Orthorhombic Zn5S4Se from first principles

Zn5S4Se was derived from Cd5S4Se (Imm2; itself made from CdS by substitution) by replacing Cd by Zn.

How was it computed?
Structure relaxed by r2SCAN in the program VASP. Also run on that structure: the hybrid HSE06@PBE (GPAW). Relaxed separately: PBEsol (VASP).

Computing times, on virtual CPUs of a shared server
Method | k-points | One run
r2SCAN (VASP) | 6×6×6 | not given
r2SCAN (GPAW) | 6×6×6 | 23 min on 8 CPUs
PBEsol (VASP) | 6×6×6 | not given
mBJ (VASP) | 6×6×6 | not given
HSE06@PBE (GPAW) | 3×3×3 | 14 min on 2 CPUs
One run is the wall time to compute the 10-atom cell from scratch, at fixed geometry with those k-points, plus any analysis of its bands, orbitals and charges, which differs between methods.

The formation energy's elemental references include the S8 molecule.

Where are the atoms?
The crystal is orthorhombic (Imm2). Its primitive cell in fractional coordinates:
a, b, c = 3.851, 5.435, 10.185 Å; α, β, γ = 74.53°, 100.9°, 90°
S 0.8978 0.3528 0.7956
S 0.1022 0.1484 0.2044
S 0.7018 0.5481 0.4036
S 0.2982 0.9517 0.5964
Se 0.5 0.7489 0
Zn 0.3954 0.5994 0.7908
Zn 0 0.0194 0
Zn 0.6046 0.3902 0.2092
Zn 0.1999 0.7956 0.3998
Zn 0.8001 0.1955 0.6002

What does the calculation predict?
Property | r2SCAN | HSE06@PBE | PBEsol
Band gap (eV) | 2.39 | 2.93 | 1.76
Formation energy (eV/atom) | −0.951 | n/a | −0.780
Volume per atom (Å³) | 20.15 | n/a | 19.84
Harmonic-mean electron mass (m_e) | 0.180 | n/a | 0.151
Harmonic-mean hole mass (m_e) | 0.42 | n/a | 0.36

In r2SCAN the gap is direct; the valence edge is mainly Se p and S p; the conduction edge is mainly Zn s and S s.

What has been measured?
A sample of this composition has been made, with a cell that fits F-43m (Popa, 2018).

What is known of its stability?
At 0 K, the machine-learned potential PET-MAD-S 1.6 finds no imaginary vibration in a supercell of 80 atoms.